V6GaPb (Pm-3)

The starting structure is that of V3Ga (Pm-3n), with 1/2 of the Ga replaced by Pb in one ordered arrangement.

Method
Structure relaxed by PBE in the program GPAW. Also run on that structure: SCAN (GPAW). Relaxed separately: the machine-learned potential PET-OMat-S and PBEsol (VASP).

Computing times, on virtual CPUs of a shared server
Method | k-points | One run
PBE (GPAW) | 8×8×8 | 1.7 min on 8 CPUs
PBEsol (VASP) | 8×8×8 | not given
SCAN (GPAW) | 8×8×8 | 8.1 min on 8 CPUs
PET-OMat-S | n/a | under 1 s on 1 CPU
One run is the wall time to compute the 8-atom cell from scratch, at fixed geometry with those k-points, plus any analysis of its bands, orbitals and charges, which differs between methods.

The density of states is a broadened average over interpolated bands, and can be 20% or more from the value at the Fermi level itself. The spins were started parallel, and another order may lie lower.

Structure
The crystal is cubic (Pm-3). Its primitive cell in extended XYZ format, in Å:
8
Lattice="4.9214 0 0 0 4.9214 0 0 0 4.9214" pbc="T T T"
V 2.461 1.153 0
V 2.461 3.768 0
V 1.153 0 2.461
V 3.768 0 2.461
V 0 2.461 1.153
V 0 2.461 3.768
Ga 0 0 0
Pb 2.461 2.461 2.461

Properties
Property | Method and value
Formation energy (eV/atom) | PBE gives 0.047, PET-OMat-S gives 0.043, PBEsol gives 0.020
Spin moment per atom (μB) | PBE gives 0.22, SCAN gives 0.29, PBEsol gives 0.22
Volume per atom (Å³) | PBE gives 14.90, PET-OMat-S gives 14.85, PBEsol gives 14.26
Bulk modulus (GPa) | PET-OMat-S gives 139
Density of states at E_F (states/eV per atom) | PBE gives 1.63, SCAN gives 1.36, PBEsol gives 1.53

It has no band gap in PBE, and the states at the Fermi level are mainly V d. All-electron WC in the program FLEUR disagrees on the spin moment per atom, giving 0.00 μB.

Stability
At 0 K, PET-OMat-S finds it unstable, with imaginary vibration in a supercell of 64 atoms (down to 34i cm⁻¹). In PBE it is unstable against its elements.